Relaxed structures from a DFT study of C on Se's site in WSe2 (P63/mmc)

They can include metastable forms and reference structures, such as a clean host or a free molecule. Learned potentials proposed many of the starting structures, and made any amorphous part.

A periodic cell (CSe35W18, charge -2), relaxed in r2SCAN+rVV10:
54
Lattice="9.9001 0 0 4.95 8.5737 0 0 0 13.1509" pbc="T T T"
Se 1.654 0.954 1.617
Se 4.954 0.953 1.625
Se 8.251 0.952 1.618
Se 3.304 3.809 1.624
Se 6.604 3.808 1.625
Se 9.904 3.812 1.615
Se 4.952 6.668 1.625
Se 8.252 6.667 1.627
Se 11.556 6.665 1.623
W 3.297 1.895 3.29
W 6.597 1.898 3.29
W 9.901 1.903 3.278
W 4.949 4.757 3.289
W 8.25 4.752 3.29
W 11.546 4.754 3.289
W 6.595 7.622 3.288
W 9.902 7.612 3.287
W 13.196 7.616 3.289
Se 8.261 0.957 4.949
Se 8.253 6.667 4.949
Se 4.955 0.949 4.954
Se 1.649 0.954 4.953
Se 3.304 3.806 4.952
Se 6.603 3.809 4.953
Se 9.906 3.802 4.954
Se 4.952 6.671 4.951
Se 11.555 6.665 4.954
Se 3.256 1.887 8.178
Se 6.648 1.897 8.169
Se 8.292 4.719 8.185
Se 11.508 4.723 8.181
Se 4.945 4.758 8.156
Se 9.903 7.616 8.152
Se 6.585 7.668 8.186
Se 13.218 7.663 8.178
C 9.889 1.896 8.847
W 4.968 0.931 9.817
W 1.527 1.032 9.842
W 8.36 1.018 9.847
W 9.906 3.661 9.848
W 3.308 3.815 9.821
W 6.6 3.817 9.822
W 4.957 6.661 9.825
W 8.271 6.679 9.821
W 11.54 6.687 9.818
Se 3.299 1.89 11.469
Se 6.595 1.898 11.478
Se 4.946 4.754 11.485
Se 8.263 4.752 11.474
Se 11.539 4.761 11.472
Se 6.601 7.636 11.47
Se 9.903 7.619 11.481
Se 13.195 7.618 11.476
Se 9.889 1.892 11.699

A periodic cell (CSe35W18), relaxed in r2SCAN+rVV10:
54
Lattice="9.9001 0 0 4.95 8.5737 0 0 0 13.1509" pbc="T T T"
Se 1.656 0.951 1.619
Se 4.953 0.955 1.621
Se 8.248 0.951 1.619
Se 3.304 3.812 1.623
Se 6.6 3.812 1.623
Se 9.902 3.817 1.617
Se 4.952 6.668 1.624
Se 8.254 6.67 1.62
Se 11.551 6.669 1.619
W 3.295 1.9 3.282
W 6.597 1.9 3.281
W 9.896 1.902 3.271
W 4.946 4.758 3.287
W 8.247 4.758 3.282
W 11.545 4.758 3.282
W 6.596 7.615 3.282
W 9.896 7.617 3.282
W 13.194 7.616 3.282
Se 1.647 0.957 4.937
Se 4.953 0.956 4.941
Se 8.258 0.957 4.937
Se 3.3 3.81 4.944
Se 6.604 3.809 4.943
Se 9.903 3.807 4.941
Se 4.952 6.673 4.943
Se 8.253 6.669 4.943
Se 11.553 6.669 4.943
Se 3.252 1.903 8.188
Se 6.64 1.908 8.184
Se 8.268 4.723 8.187
Se 11.524 4.722 8.19
Se 4.949 4.76 8.161
Se 9.895 7.616 8.178
Se 6.572 7.655 8.186
Se 13.224 7.652 8.185
C 9.897 1.901 8.997
W 4.958 0.975 9.829
W 3.311 3.818 9.829
W 6.597 3.821 9.831
W 4.957 6.66 9.83
W 8.246 6.668 9.829
W 11.572 6.668 9.829
W 1.593 0.989 9.868
W 8.32 0.994 9.858
W 9.903 3.743 9.87
Se 3.307 1.909 11.49
Se 6.593 1.91 11.488
Se 4.948 4.759 11.503
Se 8.242 4.765 11.493
Se 11.557 4.764 11.489
Se 6.598 7.609 11.492
Se 9.895 7.614 11.467
Se 13.203 7.609 11.487
Se 9.898 1.9 11.661

A periodic cell (CSe35W18, charge -1, atomic moments summing to 0.7 μB), relaxed in r2SCAN+rVV10:
54
Lattice="9.9001 0 0 4.95 8.5737 0 0 0 13.1509" pbc="T T T"
Se 1.657 0.949 1.622
Se 8.25 0.949 1.622
Se 4.954 0.952 1.626
Se 3.305 3.809 1.627
Se 6.603 3.809 1.627
Se 9.904 3.814 1.62
Se 4.953 6.666 1.627
Se 8.255 6.667 1.625
Se 11.554 6.666 1.624
W 3.297 1.897 3.288
W 6.598 1.897 3.288
W 9.898 1.899 3.276
W 4.947 4.756 3.29
W 8.249 4.755 3.288
W 11.547 4.755 3.288
W 6.598 7.615 3.288
W 9.899 7.613 3.287
W 13.196 7.614 3.288
Se 1.649 0.954 4.946
Se 4.955 0.951 4.949
Se 8.261 0.954 4.946
Se 6.605 3.807 4.95
Se 9.905 3.803 4.949
Se 4.954 6.67 4.949
Se 8.254 6.666 4.95
Se 3.303 3.807 4.951
Se 11.554 6.666 4.951
Se 3.253 1.895 8.19
Se 6.646 1.9 8.186
Se 8.28 4.716 8.195
Se 11.517 4.72 8.192
Se 4.948 4.757 8.167
Se 9.898 7.613 8.175
Se 6.577 7.659 8.194
Se 13.221 7.655 8.189
C 9.901 1.892 8.903
W 4.962 0.952 9.832
W 3.31 3.816 9.834
W 6.598 3.817 9.835
W 4.956 6.657 9.836
W 8.258 6.67 9.834
W 11.556 6.673 9.833
W 1.557 1.011 9.863
W 8.346 1.005 9.859
W 9.906 3.703 9.87
Se 3.301 1.899 11.487
Se 6.597 1.901 11.49
Se 4.947 4.755 11.504
Se 8.252 4.755 11.491
Se 11.549 4.76 11.489
Se 6.598 7.621 11.488
Se 9.898 7.614 11.482
Se 13.2 7.614 11.488
Se 9.894 1.897 11.684

A periodic cell (CSe75W38), relaxed in r2SCAN+rVV10:
114
Lattice="-11.5501 -8.5737 0 -13.2001 5.7158 0 -6.6001 0 -13.1509" pbc="T T T"
Se -16.499 -7.621 -11.532
Se -24.75 -4.762 -11.527
Se -21.449 -4.762 -11.529
Se -18.15 -4.762 -11.533
Se -14.851 -4.762 -11.529
Se -26.4 -1.904 -11.53
Se -23.1 -1.906 -11.529
Se -19.799 -1.905 -11.529
Se -16.501 -1.906 -11.53
Se -13.201 -1.904 -11.528
Se -9.9 -1.905 -11.53
Se -24.75 0.953 -11.529
Se -21.449 0.952 -11.53
Se -18.15 0.955 -11.529
Se -14.854 0.951 -11.526
Se -11.546 0.952 -11.526
Se -8.252 0.952 -11.532
Se -19.801 3.811 -11.529
Se -16.5 3.812 -11.528
W -18.15 -6.669 -9.872
W -14.852 -6.668 -9.865
W -26.401 -3.809 -9.864
W -23.099 -3.811 -9.864
W -19.799 -3.812 -9.865
W -16.503 -3.812 -9.865
W -13.201 -3.81 -9.865
W -24.75 -0.952 -9.866
W -21.45 -0.953 -9.866
W -18.15 -0.952 -9.866
W -14.852 -0.955 -9.864
W -11.55 -0.954 -9.864
W -8.25 -0.951 -9.865
W -23.1 1.905 -9.866
W -19.801 1.906 -9.865
W -16.502 1.907 -9.864
W -13.2 1.904 -9.866
W -9.897 1.906 -9.863
W -18.151 4.765 -9.865
Se -16.505 -7.618 -8.203
Se -21.448 -4.762 -8.2
Se -18.151 -4.77 -8.201
Se -14.852 -4.764 -8.201
Se -11.55 -4.762 -8.203
Se -26.401 -1.903 -8.202
Se -23.101 -1.904 -8.202
Se -19.8 -1.906 -8.203
Se -16.503 -1.907 -8.201
Se -13.201 -1.906 -8.201
Se -9.898 -1.904 -8.202
Se -21.45 0.952 -8.203
Se -18.151 0.954 -8.202
Se -14.851 0.952 -8.203
Se -11.548 0.953 -8.202
Se -8.243 0.956 -8.2
Se -19.801 3.812 -8.201
Se -16.501 3.813 -8.201
Se -13.201 3.81 -8.202
Se -11.561 -6.664 -4.979
Se -23.104 -3.811 -4.978
Se -13.199 -3.809 -4.978
Se -9.891 -3.805 -4.979
Se -21.45 -0.965 -4.98
Se -18.149 -0.973 -4.975
Se -14.848 -0.96 -4.983
Se -11.531 -0.943 -4.974
Se -19.798 1.901 -4.977
Se -16.508 1.908 -4.979
Se -13.195 1.911 -4.981
Se -14.869 4.773 -4.973
Se -14.908 -6.664 -4.947
Se -19.777 -3.863 -4.949
Se -16.524 -3.864 -4.949
Se -8.215 -0.908 -4.948
Se -4.984 -0.909 -4.949
Se -9.845 1.912 -4.949
C -6.605 1.902 -4.122
W -13.211 -7.609 -3.309
W -21.461 -4.756 -3.301
W -18.15 -4.834 -3.254
W -14.84 -4.757 -3.301
W -11.547 -4.757 -3.317
W -8.247 -4.77 -3.317
W -23.107 -1.905 -3.318
W -19.804 -1.921 -3.311
W -16.492 -1.919 -3.312
W -13.19 -1.901 -3.318
W -9.883 -1.903 -3.31
W -6.599 -1.92 -3.3
W -18.151 0.941 -3.317
W -14.85 0.953 -3.323
W -11.543 0.966 -3.312
W -8.187 0.99 -3.258
W -5.013 0.986 -3.254
W -16.516 3.811 -3.31
W -13.208 3.817 -3.317
Se -11.552 -6.662 -1.653
Se -9.893 -3.814 -1.653
Se -21.455 -0.958 -1.654
Se -18.148 -0.967 -1.656
Se -14.843 -0.949 -1.658
Se -11.541 -0.946 -1.656
Se -16.501 1.897 -1.656
Se -13.206 1.91 -1.656
Se -14.861 4.767 -1.654
Se -14.84 -6.659 -1.633
Se -23.117 -3.802 -1.645
Se -19.816 -3.805 -1.633
Se -16.484 -3.803 -1.634
Se -13.186 -3.8 -1.645
Se -6.597 -3.831 -1.644
Se -8.247 -0.967 -1.634
Se -4.953 -0.971 -1.632
Se -9.915 1.916 -1.634
Se -6.6 1.906 -1.458

A periodic cell (CSe75W38, charge -1, atomic moments summing to 0.7 μB), relaxed in r2SCAN+rVV10:
114
Lattice="-11.5501 -8.5737 0 -13.2001 5.7158 0 -6.6001 0 -13.1509" pbc="T T T"
Se -16.498 -7.621 -11.532
Se -24.75 -4.762 -11.527
Se -21.449 -4.763 -11.529
Se -18.15 -4.763 -11.532
Se -14.85 -4.762 -11.529
Se -26.399 -1.905 -11.53
Se -23.1 -1.907 -11.529
Se -19.799 -1.906 -11.529
Se -16.501 -1.906 -11.529
Se -13.201 -1.903 -11.528
Se -9.9 -1.904 -11.53
Se -24.75 0.953 -11.53
Se -21.449 0.952 -11.53
Se -18.148 0.955 -11.529
Se -14.853 0.951 -11.526
Se -11.546 0.952 -11.526
Se -8.252 0.952 -11.531
Se -19.8 3.812 -11.529
Se -16.499 3.812 -11.528
W -18.15 -6.669 -9.871
W -14.851 -6.669 -9.865
W -26.4 -3.809 -9.864
W -23.099 -3.811 -9.863
W -19.798 -3.812 -9.865
W -16.503 -3.812 -9.865
W -13.201 -3.81 -9.865
W -24.75 -0.952 -9.866
W -21.45 -0.954 -9.866
W -18.15 -0.952 -9.865
W -14.852 -0.954 -9.863
W -11.55 -0.953 -9.864
W -8.25 -0.951 -9.865
W -23.099 1.906 -9.866
W -19.8 1.906 -9.865
W -16.501 1.907 -9.863
W -13.199 1.904 -9.866
W -9.897 1.906 -9.863
W -18.15 4.765 -9.865
Se -16.505 -7.618 -8.201
Se -21.448 -4.762 -8.199
Se -18.15 -4.771 -8.201
Se -14.852 -4.764 -8.202
Se -11.55 -4.761 -8.203
Se -26.401 -1.903 -8.201
Se -23.101 -1.905 -8.201
Se -19.8 -1.906 -8.202
Se -16.503 -1.907 -8.2
Se -13.201 -1.906 -8.2
Se -9.898 -1.904 -8.202
Se -21.45 0.952 -8.203
Se -18.151 0.954 -8.201
Se -14.85 0.953 -8.201
Se -11.548 0.953 -8.201
Se -8.243 0.956 -8.199
Se -19.8 3.813 -8.202
Se -16.5 3.814 -8.2
Se -13.2 3.809 -8.201
Se -11.563 -6.666 -4.976
Se -16.537 -3.866 -4.951
Se -23.094 -3.816 -4.975
Se -13.209 -3.814 -4.975
Se -9.893 -3.802 -4.976
Se -21.449 -0.965 -4.977
Se -18.152 -0.964 -4.973
Se -14.855 -0.962 -4.981
Se -11.539 -0.948 -4.973
Se -8.221 -0.896 -4.951
Se -4.981 -0.896 -4.951
Se -19.801 1.911 -4.974
Se -16.508 1.914 -4.977
Se -13.192 1.908 -4.979
Se -9.837 1.902 -4.951
Se -14.862 4.771 -4.972
Se -14.916 -6.672 -4.95
Se -19.765 -3.866 -4.95
C -6.601 1.9 -4.231
W -13.21 -7.617 -3.309
W -18.151 -4.869 -3.261
W -21.453 -4.761 -3.3
W -14.85 -4.761 -3.301
W -11.55 -4.758 -3.316
W -8.248 -4.768 -3.316
W -23.107 -1.906 -3.316
W -19.799 -1.915 -3.31
W -16.502 -1.913 -3.312
W -13.198 -1.905 -3.317
W -9.894 -1.9 -3.309
W -6.601 -1.908 -3.3
W -18.152 0.949 -3.315
W -14.851 0.953 -3.321
W -11.545 0.955 -3.311
W -8.156 1.007 -3.265
W -5.047 1.007 -3.264
W -16.507 3.815 -3.309
W -13.203 3.814 -3.316
Se -11.555 -6.664 -1.653
Se -9.895 -3.811 -1.653
Se -21.453 -0.959 -1.654
Se -18.151 -0.959 -1.654
Se -14.85 -0.951 -1.657
Se -11.548 -0.951 -1.654
Se -16.502 1.904 -1.654
Se -13.202 1.906 -1.656
Se -14.855 4.765 -1.653
Se -14.853 -6.667 -1.638
Se -23.107 -3.808 -1.647
Se -19.803 -3.812 -1.636
Se -16.499 -3.809 -1.638
Se -13.197 -3.806 -1.647
Se -6.6 -3.818 -1.646
Se -8.25 -0.953 -1.638
Se -4.953 -0.954 -1.637
Se -9.902 1.905 -1.638
Se -6.601 1.906 -1.446

A periodic cell (CSe35W18), relaxed in HSE06:
54
Lattice="9.9001 0 0 4.95 8.5737 0 0 0 13.1509" pbc="T T T"
Se 1.656 0.95 1.628
Se 4.952 0.953 1.63
Se 8.247 0.95 1.628
Se 3.302 3.812 1.632
Se 6.6 3.812 1.632
Se 9.901 3.816 1.628
Se 4.951 6.667 1.633
Se 8.252 6.669 1.631
Se 11.551 6.669 1.63
W 3.296 1.901 3.282
W 6.598 1.901 3.281
W 9.896 1.901 3.271
W 4.946 4.758 3.287
W 8.247 4.758 3.282
W 11.546 4.759 3.282
W 6.596 7.616 3.282
W 9.897 7.617 3.282
W 13.196 7.617 3.282
Se 1.646 0.957 4.928
Se 4.952 0.955 4.932
Se 8.257 0.956 4.928
Se 3.299 3.81 4.934
Se 6.604 3.809 4.934
Se 9.902 3.805 4.93
Se 4.951 6.671 4.934
Se 8.252 6.669 4.932
Se 11.552 6.669 4.932
Se 3.252 1.903 8.199
Se 6.641 1.908 8.195
Se 8.268 4.723 8.196
Se 11.526 4.722 8.199
Se 4.95 4.762 8.173
Se 9.896 7.617 8.187
Se 6.574 7.655 8.194
Se 13.225 7.653 8.194
C 9.898 1.902 9.006
W 4.958 0.974 9.829
W 3.31 3.817 9.829
W 6.597 3.821 9.831
W 4.957 6.66 9.83
W 8.245 6.667 9.829
W 11.571 6.667 9.829
W 1.591 0.988 9.868
W 8.321 0.993 9.858
W 9.902 3.743 9.87
Se 3.307 1.909 11.479
Se 6.594 1.91 11.477
Se 4.949 4.76 11.492
Se 8.242 4.765 11.483
Se 11.558 4.765 11.48
Se 6.599 7.609 11.483
Se 9.896 7.616 11.458
Se 13.203 7.61 11.478
Se 9.899 1.901 11.652

A periodic cell (CSe35W18, charge -1, net moment 1 μB), relaxed in HSE06:
54
Lattice="9.9001 0 0 4.95 8.5737 0 0 0 13.1509" pbc="T T T"
Se 1.657 0.949 1.631
Se 8.249 0.948 1.631
Se 4.953 0.951 1.635
Se 3.303 3.809 1.636
Se 6.602 3.809 1.636
Se 9.903 3.813 1.631
Se 4.952 6.665 1.636
Se 8.253 6.666 1.636
Se 11.554 6.666 1.635
W 3.298 1.897 3.288
W 6.599 1.898 3.288
W 9.899 1.899 3.276
W 4.948 4.756 3.29
W 8.249 4.755 3.288
W 11.548 4.756 3.288
W 6.598 7.616 3.288
W 9.9 7.614 3.287
W 13.198 7.615 3.288
Se 4.954 0.95 4.94
Se 1.648 0.953 4.938
Se 8.259 0.954 4.937
Se 3.301 3.807 4.941
Se 6.605 3.807 4.941
Se 9.904 3.802 4.938
Se 4.953 6.668 4.94
Se 8.253 6.666 4.939
Se 11.554 6.665 4.94
Se 3.253 1.896 8.201
Se 6.647 1.901 8.197
Se 8.28 4.716 8.204
Se 11.519 4.72 8.201
Se 4.949 4.758 8.178
Se 9.899 7.615 8.184
Se 6.579 7.66 8.203
Se 13.222 7.656 8.198
C 9.902 1.893 8.912
W 4.961 0.952 9.832
W 3.309 3.815 9.834
W 6.598 3.817 9.835
W 4.956 6.657 9.836
W 8.258 6.669 9.834
W 11.555 6.673 9.833
W 1.556 1.01 9.863
W 8.346 1.004 9.859
W 9.905 3.702 9.87
Se 3.302 1.899 11.476
Se 6.598 1.901 11.479
Se 4.948 4.756 11.493
Se 8.253 4.756 11.482
Se 11.55 4.76 11.48
Se 6.599 7.622 11.479
Se 9.899 7.616 11.472
Se 13.2 7.615 11.479
Se 9.895 1.899 11.676

A periodic cell (CSe35W18, charge -2), relaxed in HSE06:
54
Lattice="9.9001 0 0 4.95 8.5737 0 0 0 13.1509" pbc="T T T"
Se 1.655 0.951 1.628
Se 4.953 0.951 1.633
Se 8.249 0.951 1.63
Se 3.302 3.808 1.633
Se 6.603 3.808 1.633
Se 9.903 3.811 1.629
Se 4.952 6.667 1.633
Se 8.252 6.666 1.635
Se 11.555 6.665 1.633
W 3.297 1.896 3.288
W 6.598 1.899 3.289
W 9.901 1.901 3.278
W 4.948 4.757 3.287
W 8.25 4.753 3.288
W 11.547 4.755 3.288
W 6.596 7.62 3.286
W 9.901 7.614 3.286
W 13.198 7.616 3.288
Se 4.954 0.948 4.941
Se 1.648 0.954 4.943
Se 8.259 0.956 4.94
Se 3.302 3.807 4.941
Se 6.603 3.809 4.941
Se 9.904 3.801 4.942
Se 4.952 6.669 4.94
Se 8.252 6.667 4.938
Se 11.554 6.665 4.941
Se 3.255 1.886 8.188
Se 6.65 1.896 8.18
Se 8.293 4.72 8.194
Se 11.509 4.725 8.19
Se 4.947 4.759 8.171
Se 9.904 7.618 8.162
Se 6.586 7.671 8.194
Se 13.219 7.665 8.186
C 9.89 1.897 8.848
W 4.967 0.924 9.82
W 1.516 1.034 9.845
W 9.904 3.651 9.85
W 3.305 3.812 9.822
W 6.602 3.815 9.824
W 4.957 6.664 9.826
W 8.277 6.682 9.823
W 11.536 6.691 9.821
W 8.368 1.021 9.85
Se 3.296 1.889 11.458
Se 6.598 1.898 11.468
Se 4.946 4.756 11.474
Se 8.266 4.752 11.464
Se 11.538 4.76 11.462
Se 6.603 7.638 11.462
Se 9.905 7.62 11.476
Se 13.196 7.62 11.468
Se 9.89 1.893 11.697

A periodic cell (CSe35W18), relaxed in DD-RSH-CAM:
54
Lattice="9.9001 0 0 4.95 8.5737 0 0 0 13.1509" pbc="T T T"
Se 1.656 0.951 1.628
Se 4.952 0.954 1.629
Se 8.247 0.951 1.627
Se 3.302 3.812 1.631
Se 6.6 3.812 1.63
Se 9.902 3.816 1.627
Se 4.951 6.667 1.631
Se 8.252 6.67 1.63
Se 11.551 6.669 1.629
W 3.296 1.901 3.285
W 6.597 1.901 3.285
W 9.896 1.901 3.275
W 4.946 4.758 3.288
W 8.247 4.758 3.285
W 11.545 4.759 3.285
W 6.596 7.617 3.285
W 9.897 7.617 3.285
W 13.196 7.617 3.285
Se 1.646 0.957 4.937
Se 4.952 0.955 4.939
Se 8.258 0.957 4.937
Se 3.299 3.81 4.941
Se 6.604 3.809 4.94
Se 9.902 3.805 4.938
Se 4.951 6.671 4.94
Se 8.252 6.669 4.939
Se 11.553 6.669 4.939
Se 3.251 1.903 8.19
Se 6.642 1.909 8.186
Se 8.268 4.721 8.188
Se 11.525 4.721 8.19
Se 4.949 4.761 8.166
Se 9.896 7.617 8.177
Se 6.572 7.655 8.186
Se 13.226 7.653 8.185
C 9.898 1.902 9.009
W 4.957 0.975 9.825
W 3.309 3.817 9.827
W 6.597 3.82 9.829
W 4.956 6.66 9.828
W 8.246 6.668 9.825
W 11.571 6.667 9.825
W 1.591 0.988 9.868
W 8.321 0.994 9.857
W 9.902 3.742 9.869
Se 3.308 1.908 11.48
Se 6.593 1.91 11.478
Se 4.948 4.76 11.493
Se 8.241 4.766 11.484
Se 11.558 4.766 11.481
Se 6.599 7.608 11.484
Se 9.896 7.616 11.458
Se 13.202 7.609 11.479
Se 9.898 1.902 11.651

A periodic cell (CSe35W18, charge -1, net moment 1 μB), relaxed in DD-RSH-CAM:
54
Lattice="9.9001 0 0 4.95 8.5737 0 0 0 13.1509" pbc="T T T"
Se 1.658 0.949 1.63
Se 8.249 0.948 1.63
Se 4.954 0.951 1.633
Se 3.303 3.809 1.633
Se 6.603 3.809 1.633
Se 9.904 3.813 1.63
Se 4.953 6.666 1.633
Se 8.254 6.666 1.633
Se 11.554 6.666 1.633
W 3.298 1.898 3.29
W 6.599 1.898 3.29
W 9.899 1.899 3.28
W 4.948 4.756 3.29
W 8.249 4.755 3.289
W 11.548 4.756 3.289
W 6.598 7.615 3.289
W 9.899 7.614 3.288
W 13.198 7.615 3.29
Se 1.648 0.954 4.944
Se 4.954 0.95 4.945
Se 8.26 0.954 4.944
Se 3.302 3.807 4.946
Se 6.605 3.807 4.945
Se 9.904 3.802 4.944
Se 4.953 6.668 4.945
Se 8.253 6.666 4.944
Se 11.554 6.666 4.945
Se 3.251 1.896 8.192
Se 6.648 1.9 8.189
Se 8.281 4.715 8.197
Se 11.518 4.718 8.194
Se 4.948 4.758 8.175
Se 9.898 7.614 8.177
Se 6.577 7.662 8.195
Se 13.222 7.657 8.191
C 9.901 1.894 8.909
W 4.959 0.951 9.831
W 3.308 3.814 9.832
W 6.599 3.816 9.834
W 4.956 6.659 9.835
W 8.259 6.671 9.831
W 11.554 6.673 9.831
W 1.555 1.011 9.864
W 8.35 1.007 9.861
W 9.906 3.699 9.872
Se 3.302 1.899 11.479
Se 6.598 1.901 11.481
Se 4.948 4.756 11.494
Se 8.252 4.756 11.483
Se 11.55 4.76 11.482
Se 6.6 7.62 11.481
Se 9.898 7.615 11.474
Se 13.199 7.615 11.482
Se 9.896 1.898 11.678

A periodic cell (CSe35W18, charge -2), relaxed in DD-RSH-CAM:
54
Lattice="9.9001 0 0 4.95 8.5737 0 0 0 13.1509" pbc="T T T"
Se 1.655 0.952 1.623
Se 4.953 0.952 1.629
Se 8.25 0.951 1.625
Se 3.303 3.809 1.628
Se 6.604 3.809 1.629
Se 9.904 3.811 1.624
Se 4.952 6.668 1.629
Se 8.252 6.667 1.631
Se 11.555 6.665 1.629
W 3.297 1.896 3.288
W 6.598 1.899 3.289
W 9.901 1.901 3.278
W 4.948 4.757 3.287
W 8.25 4.753 3.288
W 11.547 4.755 3.288
W 6.596 7.621 3.286
W 9.901 7.613 3.285
W 13.198 7.616 3.288
Se 4.954 0.948 4.945
Se 1.648 0.954 4.947
Se 8.26 0.956 4.944
Se 3.303 3.807 4.945
Se 6.604 3.809 4.945
Se 9.905 3.801 4.945
Se 4.952 6.67 4.944
Se 8.252 6.667 4.941
Se 11.554 6.665 4.944
Se 3.254 1.886 8.184
Se 6.65 1.896 8.176
Se 8.293 4.719 8.19
Se 11.508 4.724 8.186
Se 4.946 4.758 8.167
Se 9.904 7.617 8.16
Se 6.586 7.67 8.19
Se 13.219 7.665 8.182
C 9.889 1.897 8.851
W 4.967 0.927 9.82
W 1.518 1.034 9.845
W 3.305 3.813 9.822
W 6.601 3.816 9.823
W 4.957 6.664 9.826
W 8.275 6.681 9.823
W 11.537 6.69 9.821
W 8.366 1.02 9.851
W 9.905 3.653 9.851
Se 3.296 1.89 11.462
Se 6.597 1.899 11.472
Se 4.946 4.755 11.478
Se 8.265 4.752 11.469
Se 11.539 4.76 11.466
Se 6.602 7.637 11.466
Se 9.904 7.62 11.477
Se 13.196 7.619 11.472
Se 9.89 1.893 11.7
